Computed properties of In2AsB2P5 (I-4m2)

This crystal was derived from In2GaAl2P5 (I-4m2; itself made from InP by substitution) by replacing Ga by As, then replacing Al by B.

Our DFT code relaxed the cell in PBEsol, with our DFT code's soft PAW datasets, plane waves to 420 eV, Gaussian smearing of 0.1 eV. A copy was also relaxed with the machine-learned potential PET-OMat-S.

Computing times, on virtual CPUs of a shared AMD EPYC server
Method | k-points | One run
PBEsol (our DFT code) | 7×7×7 | 35 s on 1 CPU
HISS+SOC (our DFT code) | 7×7×7 | 4.2 min on 16 CPUs
HSE06 (our DFT code) | 7×7×7 | 45 s on 8 CPUs
PET-OMat-S | n/a | under 1 s on 1 CPU
One run is the wall time to compute the 10-atom cell from scratch, at fixed geometry with those k-points, plus any analysis of its bands, orbitals and charges, which differs between methods.

An atom moved by 0.8 Å as the cell relaxed, so its bonds may not be those that it was built with. The cell's proportions changed by 51% as it relaxed. A machine-learned potential finds that this structure, once disturbed, distorts and gains at least 131 meV per atom. The formation energy's elemental references include orthorhombic P. The density of states is a broadened average over interpolated bands, and can be 20% or more from the value at the Fermi level itself.

The crystal is tetragonal, I-4m2 (No. 119), with a = 3.356 Å, c = 31.647 Å. Its sites are B 4e (0, 0, 0.2147); P 4f (0, 1/2, 0.1812), 4f (1/2, 0, 0.0561), 2d (1/2, 0, 1/4); As 2a (0, 0, 0); In 4e (0, 0, 0.3813).

At 0 K, PBEsol finds it unstable, with imaginary vibration at the zone centre (down to 43i cm⁻¹). In PBEsol it is unstable against its elements.

Property | Method and value
Formation energy (eV/atom) | PBEsol gives 0.156, PET-OMat-S gives 0.143
Volume per atom (Å³) | PBEsol gives 17.82, PET-OMat-S gives 18.78
Density of states at E_F (states/eV per atom) | PBEsol gives 0.41
Highest phonon at Γ (cm⁻¹) | PBEsol gives 685, PET-OMat-S gives 660

It has no band gap in PBEsol. It has none in HISS+SOC or HSE06 either. r2SCAN in our DFT code has no result, as it relaxes the crystal to another structure. OFR2 in the program VASP has no result, as it relaxes the crystal to another structure.